Relaxed structures: C

One point defect at a time was put into pure C: C vacancy (site 1 of 2); H interstitial; F interstitial. The perfect cell has 36 atoms. Its lattice was held, and the atoms relaxed.

A neutral H interstitial in C (P63/mmc), 36-atom cell, spin-polarized, relaxed in rVV10:
{"group": "R3m", "cell": {"a": 7.411, "c": 20.203}, "sites": [["C", "3a", 0, 0, 0.0311], ["C", "3a", 0, 0, 0.3464], ["C", "3a", 0, 0, 0.6944], ["C", "9b", 0.111, 0.5555, 0.8585], ["C", "9b", 0.111, 0.2221, 0.8595], ["C", "9b", 0.1111, 0.2222, 0.5262], ["C", "9b", 0.2195, 0.439, 0.0276], ["C", "9b", 0.2216, 0.1108, 0.031], ["C", "9b", 0.2221, 0.111, 0.5259], ["C", "9b", 0.2222, 0.4443, 0.8585], ["C", "9b", 0.2222, 0.1111, 0.6946], ["C", "9b", 0.2222, 0.1111, 0.8596], ["C", "18c", 0.0004, 0.3325, 0.0293], ["H", "3a", 0, 0, 0.2909]]}

A neutral F interstitial in C (P63/mmc), 36-atom cell, spin-polarized, relaxed in rVV10:
{"group": "R3m", "cell": {"a": 7.411, "c": 20.203}, "sites": [["C", "3a", 0, 0, 0.0329], ["C", "3a", 0, 0, 0.3615], ["C", "3a", 0, 0, 0.698], ["C", "9b", 0.1105, 0.5552, 0.8507], ["C", "9b", 0.1106, 0.5553, 0.5214], ["C", "9b", 0.1108, 0.5554, 0.1894], ["C", "9b", 0.2198, 0.4396, 0.0376], ["C", "9b", 0.2218, 0.1109, 0.0334], ["C", "9b", 0.2219, 0.4438, 0.8503], ["C", "9b", 0.222, 0.444, 0.1884], ["C", "9b", 0.2221, 0.4441, 0.5223], ["C", "9b", 0.2221, 0.1111, 0.6994], ["C", "18c", 0.0002, 0.3328, 0.0344], ["F", "3a", 0, 0, 0.2849]]}
